Relaxed structures: NiSe2

In NiSe2, every Se atom was replaced by S or Te. Each began in the structure of NiSe2, and the atoms and the lattice relaxed within its symmetry.

NiSe2 (P-3m1), relaxed in r2SCAN+rVV10 (our DFT code):
{"group": "P-3m1", "cell": {"a": 3.544, "c": 4.971}, "sites": [["Ni", "1a", 0, 0, 0], ["Se", "2d", "1/3", "2/3", 0.2457]]}

NiS2 (P-3m1), relaxed in r2SCAN+rVV10 (our DFT code) (doubtful):
{"group": "P-3m1", "cell": {"a": 3.345, "c": 4.874}, "sites": [["Ni", "1a", 0, 0, 0], ["S", "2d", "1/3", "2/3", 0.2379]]}

NiS2 (P-3m1), relaxed in rVV10 (our DFT code):
{"group": "P-3m1", "cell": {"a": 3.418, "c": 4.797}, "sites": [["Ni", "1a", 0, 0, 0], ["S", "2d", "1/3", "2/3", 0.244]]}

NiTe2 (P-3m1), relaxed in LDA (GPAW):
{"group": "P-3m1", "cell": {"a": 3.788, "c": 5.089}, "sites": [["Ni", "1a", 0, 0, 0], ["Te", "2d", "1/3", "2/3", 0.252]]}

NiS2 (P-3m1), held on the lattice of NiSe2, relaxed in r2SCAN+rVV10 (our DFT code):
{"group": "P-3m1", "cell": {"a": 3.544, "c": 4.972}, "sites": [["Ni", "1a", 0, 0, 0], ["S", "2d", "1/3", "2/3", 0.2209]]}

NiS2 (P-3m1), held on the lattice of NiSe2, relaxed in rVV10 (our DFT code):
{"group": "P-3m1", "cell": {"a": 3.628, "c": 5.003}, "sites": [["Ni", "1a", 0, 0, 0], ["S", "2d", "1/3", "2/3", 0.2217]]}

NiS2 (P-3m1), held on the lattice of NiSe2, relaxed in LDA (CP2K):
{"group": "P-3m1", "cell": {"a": 3.526, "c": 4.672}, "sites": [["Ni", "1a", 0, 0, 0], ["S", "2d", "1/3", "2/3", 0.2284]]}
